Relaxed structures from a DFT study of Si on S's site in CdS (P63mc)

They can include metastable forms and reference structures, such as a clean host or a free molecule. Learned potentials proposed many of the starting structures, and made any amorphous part.

A periodic cell (Cd24S23Si, charge +1, net moment 1 μB), relaxed in HSE06:
48
Lattice="8.2872 0 -6.7361 -4.1436 7.1769 -6.7361 4.1436 7.1769 6.7361" pbc="T T T"
Cd 4.017 4.932 -10.141
S 4.108 4.785 -7.615
S 2.173 8.405 -7.614
S 6.201 8.366 -7.597
Cd 2.061 6.016 -6.791
Cd 6.161 5.977 -6.751
Cd 4.148 2.43 -6.728
Cd 0.088 9.524 -6.745
Cd 4.167 9.542 -6.595
Si 8.97 2.884 -4.41
S -2.11 5.94 -4.278
S 4.205 2.443 -4.213
S 2.054 6.052 -4.249
S 6.062 6.097 -4.212
S 0.216 9.431 -4.218
S 8.232 9.678 -4.23
S 6.231 13.513 -4.201
S 4.213 9.699 -4.084
Cd 0.012 4.838 -3.488
Cd 2.162 1.199 -3.408
Cd 6.511 1.688 -3.386
Cd 4.027 4.81 -3.38
Cd -1.843 8.25 -3.388
Cd -0.058 11.762 -3.357
Cd 4.179 12.166 -3.406
Cd 6.244 8.433 -3.286
Cd 2.257 8.354 -3.221
Cd 10.358 8.972 -3.249
Cd 7.56 4.562 -2.98
S -0.124 4.754 -0.959
S 2.178 1.158 -0.896
S 10.375 8.389 -0.854
S 4.143 11.969 -0.863
S 4.113 4.747 -0.828
S 6.234 8.367 -0.775
S -0.056 11.934 -0.84
S 2.078 8.238 -0.683
S 8.2 4.803 -0.599
Cd 0.095 2.349 -0.203
Cd 4.141 9.582 -0.06
Cd 2.044 13.132 -0.079
Cd 1.961 5.779 -0.023
Cd 10.346 5.988 0.013
Cd -0.005 9.53 -0.04
Cd 6.092 6.01 0.11
S 1.643 4.888 2.448
S 4.223 9.587 2.49
S 6.071 5.975 2.616

A periodic cell (Cd24S23Si, net moment 2 μB), relaxed in HSE06:
48
Lattice="8.2872 0 -6.7361 -4.1436 7.1769 -6.7361 4.1436 7.1769 6.7361" pbc="T T T"
Cd 4.147 4.798 -10.116
S 6.214 8.356 -7.659
S 4.147 4.784 -7.581
S 2.089 8.365 -7.513
Cd 6.22 5.982 -6.753
Cd 4.185 9.582 -6.761
Cd 8.261 9.553 -6.773
Cd 2.076 5.954 -6.729
Cd 0.014 9.579 -6.725
S 4.118 2.434 -4.227
Si 8.305 2.446 -4.188
S -2.02 5.876 -4.231
S 2.062 5.986 -4.195
S 6.158 6.08 -4.221
S 0.041 9.581 -4.199
S 4.146 9.601 -4.219
S 8.286 9.589 -4.229
S 6.227 13.216 -4.179
Cd -2.011 8.278 -3.507
Cd 4.147 4.822 -3.371
Cd 2.104 8.377 -3.367
Cd 6.214 8.441 -3.355
Cd 4.149 11.985 -3.394
Cd 6.111 1.237 -3.283
Cd 0.044 4.731 -3.34
Cd 8.142 4.824 -3.282
S 2.17 1.129 -0.902
S 10.375 8.377 -0.864
S 4.166 11.936 -0.857
S -0.004 4.722 -0.804
S 4.122 4.785 -0.834
S 2.064 8.353 -0.83
S 6.223 8.374 -0.824
S -0.017 11.959 -0.827
S 8.279 4.829 -0.75
Cd 0.098 2.271 -0.073
Cd 2.042 5.961 0.022
Cd 6.176 5.984 0.017
Cd 10.368 6.011 0.019
Cd 4.138 9.555 -0.015
Cd 8.309 9.569 -0.027
Cd 2.088 13.107 -0.027
S 6.188 5.959 2.545
S 4.145 9.539 2.521
S 2.002 5.959 2.557
Cd 2.055 8.361 3.328
Cd 6.222 8.353 3.31
Cd 4.09 4.793 3.373

A periodic cell (Cd24S23Si, charge -1, net moment 1 μB), relaxed in HSE06:
48
Lattice="8.2872 0 -6.7361 -4.1436 7.1769 -6.7361 4.1436 7.1769 6.7361" pbc="T T T"
Cd 4.146 4.806 -10.122
Cd 6.063 8.233 -10.072
Cd 2.187 8.408 -9.906
S 4.147 4.781 -7.576
S 6.21 8.357 -7.51
S 2.032 8.38 -7.393
Cd 4.204 2.382 -6.742
Cd 2.08 5.95 -6.717
Cd 6.222 5.961 -6.697
Cd -0.082 9.565 -6.651
Cd 4.153 9.61 -6.737
Si 8.307 2.449 -4.252
S -2.036 5.883 -4.258
S 4.23 2.378 -4.203
S 2.109 5.98 -4.188
S 6.136 6.095 -4.174
S 4.112 9.617 -4.181
S 8.289 9.594 -4.213
S 6.21 13.201 -4.16
S -0.084 9.532 -4.126
Cd 0.044 4.756 -3.428
Cd 8.147 4.78 -3.35
Cd 2.04 8.39 -3.39
Cd 6.2 8.463 -3.354
Cd 4.134 12.008 -3.383
Cd 4.164 4.757 -3.348
S 2.108 1.184 -0.951
S -0.023 4.832 -0.923
S 10.395 8.398 -0.896
S 4.113 4.773 -0.805
S 8.287 4.845 -0.77
S 2.064 8.375 -0.842
S 6.234 8.39 -0.814
S -0.032 11.978 -0.832
S 4.139 11.975 -0.841
Cd 0.076 2.43 -0.005
Cd 2.02 5.973 0.005
Cd 6.182 5.983 0.004
Cd 10.358 6.053 0.032
Cd -0.008 9.581 -0.019
Cd 4.136 9.577 -0.043
Cd 2.05 13.192 -0.048
S 2.009 5.999 2.534
S 6.162 5.957 2.538
S 4.175 9.545 2.485
Cd 2.084 8.38 3.321
Cd 6.278 8.373 3.271
Cd 4.058 4.775 3.359

A periodic cell (Cd24S23Si, charge -2), relaxed in HSE06:
48
Lattice="8.2872 0 -6.7361 -4.1436 7.1769 -6.7361 4.1436 7.1769 6.7361" pbc="T T T"
Cd 4.164 4.878 -10.105
Cd 6.143 8.429 -10.063
S 4.149 4.784 -7.558
S 6.244 8.329 -7.464
S 1.989 8.358 -7.475
Cd 4.122 9.567 -6.838
Cd 6.245 5.936 -6.661
Cd -2.107 6.03 -6.739
Cd 2.063 5.967 -6.741
Cd -0.087 9.538 -6.661
Cd 8.281 9.589 -6.738
Cd 8.268 2.407 -6.629
S 4.081 2.377 -4.224
Si 8.289 2.404 -4.171
S -2.024 5.97 -4.222
S 2.136 5.968 -4.202
S 4.152 9.578 -4.244
S 8.289 9.649 -4.199
S 6.217 6.04 -4.14
S 0.061 9.56 -4.14
S 6.163 13.133 -4.141
Cd 4.204 4.737 -3.367
Cd 0.034 4.808 -3.426
Cd 2.123 8.364 -3.389
Cd 6.225 8.424 -3.395
Cd 4.101 11.945 -3.387
Cd 6.279 1.262 -3.344
Cd 8.334 4.719 -3.349
S 2.052 1.193 -0.916
S -0.018 4.802 -0.922
S 10.331 8.37 -0.91
S 4.109 4.759 -0.818
S 2.063 8.369 -0.841
S 6.201 8.377 -0.845
S -0.034 11.984 -0.824
S 4.11 11.965 -0.837
S 8.283 4.842 -0.743
Cd 2.017 5.953 -0.007
Cd 6.176 5.972 -0.005
Cd 4.131 9.571 -0.033
Cd 8.307 9.551 -0.006
Cd 10.345 6.043 0.071
S 6.167 5.962 2.534
S 2.088 6.074 2.51
S 4.147 9.595 2.487
Cd 2.07 8.434 3.327
Cd 6.193 8.361 3.32
Cd 4.072 4.779 3.361

A periodic cell (Cd24S23Si, charge -1, net moment 1 μB), relaxed in HSE06:
48
Lattice="8.2872 0 -6.7361 -4.1436 7.1769 -6.7361 4.1436 7.1769 6.7361" pbc="T T T"
Cd 4.173 4.823 -10.108
Cd 6.079 8.267 -10.034
Cd 2.134 8.395 -9.949
S 4.15 4.787 -7.566
S 6.229 8.346 -7.477
S 2.035 8.389 -7.429
Cd -2.092 6.024 -6.767
Cd 8.281 2.395 -6.735
Cd 6.239 5.945 -6.68
Cd 2.078 5.963 -6.728
Cd -0.082 9.563 -6.662
Cd 4.159 9.599 -6.745
Si 8.33 2.443 -4.254
S 4.212 2.388 -4.214
S -2.021 5.909 -4.244
S 2.113 5.988 -4.197
S 6.162 6.084 -4.158
S 4.115 9.615 -4.187
S 8.289 9.613 -4.207
S 6.223 13.195 -4.164
S -0.068 9.534 -4.133
Cd 0.048 4.766 -3.424
Cd 4.172 4.771 -3.354
Cd 2.05 8.39 -3.382
Cd 6.203 8.459 -3.365
Cd 4.135 12.003 -3.383
Cd 8.174 4.759 -3.319
S 2.085 1.194 -0.932
S -0.022 4.81 -0.92
S 10.348 8.374 -0.922
S 4.115 4.772 -0.812
S 2.063 8.367 -0.835
S 6.213 8.389 -0.824
S -0.023 11.981 -0.835
S 4.136 11.982 -0.842
S 8.28 4.84 -0.746
Cd 2.017 5.958 0.001
Cd 6.174 5.987 0.006
Cd 10.361 6.039 0.028
Cd 0.001 9.589 -0.009
Cd 4.129 9.583 -0.04
Cd 8.32 9.558 -0.02
S 2.017 5.987 2.532
S 6.173 5.968 2.542
S 4.17 9.552 2.486
Cd 2.076 8.377 3.296
Cd 6.262 8.377 3.296
Cd 4.075 4.776 3.356

A periodic cell (Cd24S23Si), relaxed in HSE06:
48
Lattice="8.2872 0 -6.7361 -4.1436 7.1769 -6.7361 4.1436 7.1769 6.7361" pbc="T T T"
Cd 4.058 4.96 -10.145
S 4.12 4.767 -7.613
S 2.141 8.414 -7.595
S 6.223 8.328 -7.47
Cd 8.231 2.416 -6.794
Cd 2.074 6.016 -6.817
Cd 6.198 5.923 -6.719
Cd 0.028 9.489 -6.699
Cd 6.223 13.16 -6.696
Cd 4.164 9.514 -6.585
Si 8.925 2.796 -4.417
S -2.104 5.998 -4.286
S 2.111 6.037 -4.275
S 4.201 2.406 -4.236
S 6.097 6.058 -4.178
S 0.207 9.39 -4.177
S 8.248 9.7 -4.222
S 6.238 13.52 -4.178
S 4.219 9.697 -4.062
Cd 0.014 4.883 -3.568
Cd 2.15 1.196 -3.392
Cd 6.551 1.743 -3.38
Cd 4.055 4.763 -3.369
Cd -0.112 11.733 -3.371
Cd 4.17 12.173 -3.416
Cd -1.976 8.341 -3.284
Cd 6.263 8.416 -3.321
Cd 10.397 8.976 -3.295
Cd 2.254 8.338 -3.226
Cd 7.632 4.532 -2.943
S -0.141 4.77 -1.063
S 2.094 1.216 -0.901
S 10.341 8.346 -0.925
S 4.125 11.992 -0.865
S 4.098 4.722 -0.818
S 6.223 8.346 -0.801
S -0.046 11.928 -0.84
S 2.087 8.213 -0.685
S 8.207 4.796 -0.543
Cd 4.14 9.586 -0.104
Cd 2.026 13.203 -0.085
Cd 1.912 5.734 -0.02
Cd 0.023 9.529 -0.031
Cd 8.294 9.571 -0.017
Cd 6.07 5.994 0.114
S 1.633 4.858 2.408
S 4.245 9.611 2.438
S 6.043 5.966 2.624

A periodic cell (Cd24S23Si, charge +2, net moment 2 μB), relaxed in HSE06:
48
Lattice="8.2872 0 -6.7361 -4.1436 7.1769 -6.7361 4.1436 7.1769 6.7361" pbc="T T T"
Cd 2.169 8.319 -9.935
Si 4.753 9.237 -9.553
S 5.861 8.544 -7.785
S 4.061 4.783 -7.588
S 2.011 8.374 -7.433
Cd 6.087 5.99 -6.805
Cd 8.142 9.637 -6.836
Cd 4.102 2.431 -6.651
Cd 2.015 5.962 -6.684
Cd 3.909 9.696 -6.449
S -2.056 5.749 -4.339
S 6.329 5.948 -4.265
Cd -1.65 8.131 -4.264
S 8.227 9.544 -4.302
S 0.223 9.663 -4.294
S 2.129 5.984 -4.169
S 6.244 13.199 -4.179
S 4.306 2.393 -4.117
S 4.223 9.555 -4.029
Cd 10.284 8.343 -3.482
Cd 0.084 4.746 -3.448
Cd 4.237 4.825 -3.393
Cd 8.24 11.897 -3.378
Cd 2.219 1.201 -3.309
Cd 2.154 8.341 -3.282
Cd 6.291 8.294 -3.277
Cd 4.198 11.976 -3.32
Cd 8.342 4.797 -3.192
S -0.085 4.873 -0.898
S 4.113 4.923 -0.862
S 10.232 8.379 -0.909
S -0.151 12.001 -0.89
S 1.95 8.412 -0.774
S 6.181 8.43 -0.758
S 4.131 11.931 -0.798
S 2.065 1.207 -0.676
Cd -0.089 2.417 -0.708
S 8.183 4.841 -0.679
Cd 1.995 13.024 -0.157
Cd 4.159 2.572 -0.105
Cd 1.999 6.001 -0.027
Cd 10.287 6.042 0.044
Cd 6.133 6.088 0.123
Cd 4.067 9.554 0.066
S 2.031 5.932 2.498
S 6.254 5.996 2.64
S 4.2 9.48 2.637
Cd 4.122 4.853 3.339

A periodic cell (Cd24S23Si, charge +1, net moment 3 μB), relaxed in HSE06:
48
Lattice="8.2872 0 -6.7361 -4.1436 7.1769 -6.7361 4.1436 7.1769 6.7361" pbc="T T T"
Cd 1.916 8.279 -10.044
S 4.133 4.773 -7.57
S 6.211 8.371 -7.553
S 2.07 8.359 -7.55
Cd 2.065 5.952 -6.73
Cd 6.19 5.965 -6.748
Cd 4.138 9.563 -6.731
Cd 6.22 13.143 -6.745
S 4.135 2.409 -4.215
Si 8.292 2.392 -4.212
S -2.073 5.96 -4.213
S 2.073 5.987 -4.201
S 6.197 5.995 -4.216
S 0.026 9.59 -4.213
S 4.146 9.576 -4.209
S 8.284 9.567 -4.203
S 6.221 13.137 -4.213
Cd 0.018 4.774 -3.394
Cd 4.136 4.795 -3.362
Cd 2.095 8.372 -3.368
Cd 6.21 8.394 -3.367
Cd 8.29 11.948 -3.361
Cd 0.023 11.973 -3.356
Cd 4.138 11.951 -3.364
Cd 8.296 4.991 -3.311
Cd -1.893 8.28 -3.308
S 2.092 1.175 -0.843
S -0.009 4.802 -0.844
S 4.138 4.778 -0.837
S 8.277 4.779 -0.82
S 2.063 8.373 -0.84
S 6.206 8.36 -0.839
S 10.33 8.353 -0.849
S 4.143 11.95 -0.835
S -0.006 11.954 -0.832
Cd -0.005 2.383 -0.222
Cd 4.143 2.4 -0.009
Cd 2.076 5.987 -0.029
Cd 6.192 5.98 0.002
Cd 0.008 9.571 0.004
Cd 4.139 9.557 -0.013
Cd 8.264 9.562 -0.018
Cd 2.072 13.131 -0.017
S 2.105 5.987 2.513
S 6.228 5.98 2.532
S 4.152 9.565 2.529
Cd 2.072 8.387 3.338
Cd 6.213 8.363 3.346

A periodic cell (Cd24S23Si, charge +4), relaxed in DD-RSH-CAM:
48
Lattice="8.2872 0 -6.7361 -4.1436 7.1769 -6.7361 4.1436 7.1769 6.7361" pbc="T T T"
Cd 4.145 5.011 -10.129
Cd 0.661 7.679 -9.133
S 4.179 4.863 -7.614
S 6.256 8.358 -7.458
S 2.046 8.352 -7.256
Cd -1.977 6.035 -6.808
Cd 4.177 9.55 -6.772
Cd 6.215 13.033 -6.81
Cd 6.254 5.934 -6.71
Cd 8.287 9.639 -6.687
Cd 2.213 5.954 -6.495
Cd 0.037 9.68 -6.473
Si 6.668 1.465 -4.78
S 4.53 2.263 -4.339
S -2.059 6.086 -4.293
S 6.244 5.981 -4.201
S 4.184 9.546 -4.233
S 6.23 13.59 -4.22
S 8.236 9.733 -4.115
S 2.224 5.937 -4.017
S 0.038 9.647 -4.008
Cd 0.014 4.98 -3.374
Cd 6.221 8.373 -3.36
Cd 4.136 11.845 -3.421
Cd 4.299 4.664 -3.313
Cd 8.36 5.146 -3.317
Cd 2.145 8.372 -3.294
Cd 0.099 12.055 -3.269
Cd -1.772 8.234 -3.145
S 2.418 1.162 -1.15
Cd 0.264 2.398 -0.979
S 8.31 4.741 -0.88
S 4.298 12.114 -0.913
S 4.19 4.738 -0.82
S 0.063 4.833 -0.835
S 6.222 8.367 -0.804
S 0.076 12.027 -0.758
S 2.107 8.459 -0.727
S 10.55 8.424 -0.313
Cd 8.275 9.646 -0.32
Cd 6.239 5.946 -0.07
Cd 2.168 6.014 -0.096
Cd 4.194 9.707 -0.085
S 2.19 5.993 2.488
S 6.305 5.951 2.464
S 4.192 9.714 2.561
Cd 2.048 8.45 2.74
Cd 6.236 8.378 2.908

A periodic cell (Cd24S23Si, charge +3, net moment 1 μB), relaxed in DD-RSH-CAM:
48
Lattice="8.2872 0 -6.7361 -4.1436 7.1769 -6.7361 4.1436 7.1769 6.7361" pbc="T T T"
Cd 1.65 8.129 -9.93
S 4.131 4.759 -7.566
S 2.077 8.381 -7.52
S 6.207 8.345 -7.414
Cd 2.071 5.941 -6.776
Cd 6.185 5.899 -6.697
Cd 4.135 9.602 -6.744
Cd 8.286 9.59 -6.683
S -2.149 5.897 -4.282
S -0.55 9.756 -4.313
S 4.131 2.403 -4.237
S 6.157 5.926 -4.183
S 2.007 5.957 -4.248
S 8.301 9.5 -4.164
S 4.163 9.572 -4.224
S 6.231 13.126 -4.196
Cd -0.048 4.697 -3.518
Cd 4.068 4.761 -3.377
Cd 6.21 8.335 -3.376
Cd 4.143 11.939 -3.372
Cd 2.346 8.202 -3.322
Cd 8.246 11.895 -3.332
Cd 0.116 12.087 -3.249
Cd 8.093 4.923 -3.085
Cd 10.398 8.717 -3.129
Cd -1.808 7.941 -3.041
S -0.079 4.849 -0.998
S 2.087 1.144 -0.949
S 4.102 4.79 -0.858
S 2.023 8.424 -0.888
S 6.225 8.36 -0.86
S 4.141 11.965 -0.86
S -0.032 11.954 -0.795
S 8.28 4.843 -0.671
S 10.499 8.47 -0.668
Cd 1.998 6.015 -0.254
Cd 4.1 2.381 -0.172
Cd 4.151 9.569 -0.111
Cd 2.075 13.154 -0.081
Cd 0.208 2.54 -0.032
Cd 6.121 6.008 -0.001
Cd 10.395 6.05 0.019
Cd 8.284 9.548 -0.035
Si 1.603 3.45 2.116
S 1.999 5.598 2.343
S 4.122 9.49 2.423
S 6.238 5.972 2.513
Cd 6.19 8.377 3.274

A periodic cell (Cd24S23Si, charge +2), relaxed in DD-RSH-CAM:
48
Lattice="8.2872 0 -6.7361 -4.1436 7.1769 -6.7361 4.1436 7.1769 6.7361" pbc="T T T"
Cd 1.959 8.113 -9.749
S 6.113 8.52 -7.656
S 4.143 4.733 -7.611
S 2.038 8.369 -7.347
Cd 6.17 6.086 -7.005
Cd 7.975 2.73 -6.788
Cd -2.09 6.045 -6.792
Cd 2.104 5.891 -6.741
Cd 6.345 13.251 -6.687
Cd 4.099 9.588 -6.532
Si 6.845 3.605 -4.604
S 6.229 5.78 -4.463
S 4.837 2.66 -4.322
S -2.126 5.941 -4.265
S 8.29 9.481 -4.28
S 2.062 5.955 -4.236
S 0.089 9.594 -4.203
S 6.284 13.147 -4.153
S 4.243 9.449 -4.043
Cd -0.021 4.7 -3.564
Cd 8.304 11.833 -3.38
Cd 4.201 11.893 -3.365
Cd 4.085 4.944 -3.262
Cd -1.65 8.133 -3.299
Cd 6.356 8.239 -3.326
Cd 2.107 8.316 -3.326
Cd 8.465 4.349 -2.805
S -0.007 5.01 -1.09
S 10.388 8.323 -1.012
S 4.153 4.827 -0.778
S 2.057 8.332 -0.805
S 6.252 8.353 -0.817
S 0.019 11.968 -0.834
S 4.125 12.003 -0.834
S 1.867 1.361 -0.623
S 8.332 4.84 -0.415
Cd 8.374 9.498 -0.129
Cd -0.005 9.572 -0.067
Cd 4.138 9.573 -0.135
Cd 4.062 2.434 0.003
Cd 2.017 5.943 0.057
Cd 6.174 6.031 0.124
S 4.105 9.487 2.418
S 1.944 5.741 2.589
S 6.26 6.013 2.657
Cd 2.03 8.197 3.205
Cd 4.14 4.799 3.383
Cd 5.78 8.213 3.681

A periodic cell (Cd24S23Si, charge +1, net moment 1 μB), relaxed in DD-RSH-CAM:
48
Lattice="8.2872 0 -6.7361 -4.1436 7.1769 -6.7361 4.1436 7.1769 6.7361" pbc="T T T"
Cd 4.013 4.93 -10.142
S 4.108 4.783 -7.615
S 2.174 8.407 -7.618
S 6.2 8.367 -7.596
Cd 2.061 6.017 -6.795
Cd 6.16 5.977 -6.753
Cd 4.148 2.429 -6.726
Cd 0.089 9.525 -6.745
Cd 4.167 9.542 -6.591
Si 8.976 2.895 -4.409
S -2.113 5.931 -4.281
S 2.053 6.057 -4.253
S 4.21 2.443 -4.211
S 6.055 6.102 -4.214
S 0.221 9.432 -4.216
S 8.231 9.679 -4.232
S 6.229 13.514 -4.201
S 4.215 9.701 -4.08
Cd 0.014 4.837 -3.492
Cd 2.163 1.199 -3.411
Cd 6.512 1.679 -3.389
Cd 4.022 4.812 -3.382
Cd -1.829 8.237 -3.385
Cd -0.063 11.763 -3.357
Cd 4.177 12.168 -3.407
Cd 6.245 8.435 -3.285
Cd 10.356 8.959 -3.255
Cd 2.26 8.355 -3.218
Cd 7.559 4.581 -2.969
S -0.124 4.754 -0.962
S 2.183 1.157 -0.9
S 10.371 8.384 -0.856
S 4.144 11.969 -0.865
S 4.113 4.748 -0.83
S 6.234 8.367 -0.773
S -0.056 11.933 -0.841
S 2.079 8.235 -0.678
S 8.2 4.805 -0.587
Cd 0.096 2.345 -0.221
Cd 4.141 9.582 -0.059
Cd 2.045 13.13 -0.082
Cd 1.96 5.776 -0.02
Cd 10.349 5.988 0.014
Cd -0.004 9.53 -0.041
Cd 6.091 6.011 0.114
S 1.635 4.896 2.455
S 4.223 9.585 2.49
S 6.067 5.974 2.62

A periodic cell (Cd24S23Si, net moment 2 μB), relaxed in DD-RSH-CAM:
48
Lattice="8.2872 0 -6.7361 -4.1436 7.1769 -6.7361 4.1436 7.1769 6.7361" pbc="T T T"
Cd 4.146 4.797 -10.116
S 6.214 8.356 -7.661
S 4.147 4.784 -7.581
S 2.089 8.364 -7.507
Cd 6.22 5.982 -6.755
Cd 4.185 9.581 -6.76
Cd 8.262 9.553 -6.774
Cd 2.075 5.952 -6.729
Cd 0.015 9.58 -6.725
S 4.114 2.436 -4.229
Si 8.306 2.449 -4.188
S -2.019 5.868 -4.233
S 2.061 5.986 -4.195
S 6.152 6.085 -4.223
S 0.045 9.583 -4.199
S 4.147 9.601 -4.218
S 8.285 9.589 -4.23
S 6.227 13.216 -4.178
Cd -1.995 8.267 -3.505
Cd 4.145 4.822 -3.372
Cd 2.106 8.376 -3.366
Cd 6.214 8.444 -3.354
Cd 4.149 11.985 -3.394
Cd 6.097 1.232 -3.275
Cd 0.046 4.729 -3.339
Cd 8.138 4.845 -3.272
S 2.177 1.125 -0.906
S 10.373 8.376 -0.866
S 4.166 11.935 -0.858
S -0.004 4.722 -0.803
S 4.122 4.785 -0.835
S 2.064 8.353 -0.829
S 6.223 8.374 -0.823
S -0.016 11.959 -0.826
S 8.279 4.829 -0.741
Cd 0.102 2.268 -0.092
Cd 2.043 5.962 0.021
Cd 6.174 5.986 0.018
Cd 10.37 6.012 0.019
Cd 4.137 9.555 -0.015
Cd 8.308 9.569 -0.028
Cd 2.09 13.105 -0.028
S 6.187 5.958 2.545
S 4.144 9.539 2.52
S 2.001 5.958 2.557
Cd 2.054 8.361 3.326
Cd 6.221 8.352 3.307
Cd 4.09 4.794 3.374

A periodic cell (Cd24S23Si, charge -1, net moment 1 μB), relaxed in DD-RSH-CAM:
48
Lattice="8.2872 0 -6.7361 -4.1436 7.1769 -6.7361 4.1436 7.1769 6.7361" pbc="T T T"
Cd 4.145 4.805 -10.123
Cd 6.073 8.223 -10.065
Cd 2.179 8.402 -9.898
S 4.146 4.781 -7.577
S 6.212 8.356 -7.505
S 2.03 8.379 -7.384
Cd 4.205 2.383 -6.742
Cd 2.08 5.948 -6.716
Cd 6.221 5.96 -6.696
Cd 4.153 9.61 -6.737
Cd -0.083 9.566 -6.648
Si 8.308 2.452 -4.255
S -2.034 5.876 -4.261
S 4.231 2.377 -4.203
S 2.111 5.98 -4.187
S 6.131 6.1 -4.173
S 4.112 9.618 -4.182
S 8.289 9.594 -4.214
S 6.209 13.2 -4.158
S -0.085 9.53 -4.122
Cd 0.046 4.754 -3.431
Cd 2.04 8.39 -3.391
Cd 6.2 8.466 -3.353
Cd 4.132 12.008 -3.383
Cd 4.163 4.755 -3.348
Cd 8.145 4.796 -3.343
S 2.113 1.182 -0.956
S -0.022 4.837 -0.926
S 10.393 8.398 -0.898
S 4.112 4.773 -0.805
S 8.287 4.848 -0.764
S 2.065 8.375 -0.843
S 6.235 8.391 -0.813
S -0.032 11.978 -0.832
S 4.139 11.974 -0.841
Cd 2.05 13.191 -0.05
Cd 0.078 2.431 -0.026
Cd 2.021 5.974 0.004
Cd 6.181 5.984 0.005
Cd 10.361 6.054 0.033
Cd -0.006 9.581 -0.02
Cd 4.136 9.577 -0.045
S 2.009 6 2.534
S 6.16 5.955 2.539
S 4.175 9.544 2.483
Cd 2.084 8.381 3.319
Cd 6.277 8.372 3.266
Cd 4.056 4.775 3.359

A periodic cell (Cd24S23Si, charge -2), relaxed in DD-RSH-CAM:
48
Lattice="8.2872 0 -6.7361 -4.1436 7.1769 -6.7361 4.1436 7.1769 6.7361" pbc="T T T"
Cd 4.164 4.88 -10.105
Cd 6.154 8.422 -10.057
S 4.149 4.784 -7.557
S 6.247 8.326 -7.458
S 1.985 8.357 -7.47
Cd 4.122 9.567 -6.844
Cd 6.246 5.932 -6.659
Cd -2.108 6.03 -6.74
Cd 2.062 5.965 -6.742
Cd -0.091 9.54 -6.66
Cd 8.283 9.59 -6.738
Cd 8.268 2.406 -6.641
S 4.078 2.376 -4.225
Si 8.289 2.403 -4.17
S -2.021 5.968 -4.223
S 2.139 5.966 -4.202
S 4.152 9.578 -4.249
S 8.289 9.653 -4.199
S 6.216 6.044 -4.137
S 0.065 9.559 -4.138
S 6.161 13.13 -4.139
Cd 4.205 4.736 -3.366
Cd 0.036 4.807 -3.429
Cd 2.126 8.362 -3.389
Cd 6.225 8.428 -3.395
Cd 4.097 11.943 -3.387
Cd 6.267 1.257 -3.337
Cd 8.334 4.731 -3.343
S 2.053 1.193 -0.919
S -0.018 4.803 -0.925
S 10.33 8.369 -0.914
S 4.109 4.759 -0.818
S 2.064 8.368 -0.84
S 6.202 8.378 -0.845
S -0.034 11.984 -0.824
S 4.109 11.965 -0.837
S 8.285 4.846 -0.737
Cd 2.017 5.953 -0.008
Cd 6.175 5.974 -0.005
Cd 4.131 9.571 -0.034
Cd 8.308 9.551 -0.008
Cd 10.348 6.045 0.073
S 6.164 5.96 2.534
S 2.088 6.078 2.509
S 4.148 9.595 2.485
Cd 2.07 8.438 3.324
Cd 6.19 8.359 3.318
Cd 4.07 4.779 3.361

A periodic cell (Cd24S23Si, charge -1, net moment 1 μB), relaxed in DD-RSH-CAM:
48
Lattice="8.2872 0 -6.7361 -4.1436 7.1769 -6.7361 4.1436 7.1769 6.7361" pbc="T T T"
Cd 4.173 4.823 -10.109
Cd 6.09 8.257 -10.026
Cd 2.127 8.391 -9.943
S 4.15 4.787 -7.566
S 6.231 8.344 -7.47
S 2.032 8.388 -7.422
Cd -2.092 6.024 -6.769
Cd 6.238 5.943 -6.679
Cd 2.077 5.962 -6.727
Cd -0.083 9.564 -6.66
Cd 4.159 9.598 -6.746
Si 8.332 2.446 -4.258
S 4.212 2.387 -4.214
S -2.02 5.904 -4.246
S 2.115 5.988 -4.197
S 6.158 6.089 -4.157
S 4.114 9.615 -4.188
S 8.288 9.614 -4.207
S 6.221 13.194 -4.162
S -0.069 9.533 -4.13
Cd 0.051 4.764 -3.427
Cd 4.171 4.77 -3.354
Cd 2.05 8.389 -3.382
Cd 6.203 8.463 -3.364
Cd 4.133 12.002 -3.383
Cd 8.172 4.775 -3.311
S 2.088 1.192 -0.937
S -0.021 4.813 -0.924
S 10.344 8.372 -0.925
S 4.115 4.772 -0.812
S 2.064 8.366 -0.835
S 6.213 8.39 -0.823
S -0.022 11.981 -0.835
S 4.136 11.982 -0.842
S 8.28 4.842 -0.739
Cd -0.005 2.396 -0.02
Cd 2.018 5.958 0.001
Cd 6.173 5.989 0.007
Cd 10.363 6.04 0.03
Cd 0.004 9.59 -0.009
Cd 4.128 9.584 -0.041
Cd 8.32 9.559 -0.02
S 2.017 5.987 2.531
S 6.171 5.967 2.542
S 4.171 9.552 2.484
Cd 2.076 8.378 3.293
Cd 6.261 8.376 3.292
Cd 4.074 4.776 3.356

A periodic cell (Cd24S23Si), relaxed in DD-RSH-CAM:
48
Lattice="8.2872 0 -6.7361 -4.1436 7.1769 -6.7361 4.1436 7.1769 6.7361" pbc="T T T"
Cd 4.055 4.959 -10.145
S 4.12 4.765 -7.614
S 2.139 8.416 -7.598
S 6.223 8.328 -7.461
Cd 8.23 2.415 -6.812
Cd 2.074 6.017 -6.821
Cd 6.197 5.92 -6.718
Cd 0.027 9.489 -6.698
Cd 6.225 13.16 -6.695
Cd 4.162 9.515 -6.582
Si 8.933 2.804 -4.417
S -2.107 5.993 -4.289
S 2.112 6.041 -4.279
S 4.205 2.404 -4.234
S 6.091 6.062 -4.178
S 0.21 9.39 -4.175
S 8.248 9.702 -4.224
S 6.236 13.521 -4.177
S 4.22 9.699 -4.058
Cd 0.017 4.883 -3.574
Cd 2.15 1.197 -3.395
Cd 6.553 1.735 -3.383
Cd 4.051 4.763 -3.371
Cd -0.117 11.734 -3.371
Cd 4.168 12.176 -3.418
Cd -1.962 8.33 -3.276
Cd 6.264 8.419 -3.321
Cd 10.396 8.963 -3.303
Cd 2.257 8.338 -3.223
Cd 7.634 4.548 -2.934
S -0.142 4.772 -1.07
S 2.095 1.217 -0.904
S 10.336 8.34 -0.929
S 4.125 11.992 -0.867
S 4.099 4.722 -0.819
S 6.224 8.345 -0.8
S -0.046 11.927 -0.842
S 2.089 8.209 -0.68
S 8.207 4.799 -0.53
Cd 4.141 9.586 -0.105
Cd 2.026 13.203 -0.088
Cd 1.911 5.731 -0.019
Cd 0.025 9.529 -0.032
Cd 8.294 9.569 -0.016
Cd 6.069 5.995 0.119
S 1.627 4.866 2.413
S 4.245 9.61 2.435
S 6.039 5.965 2.629
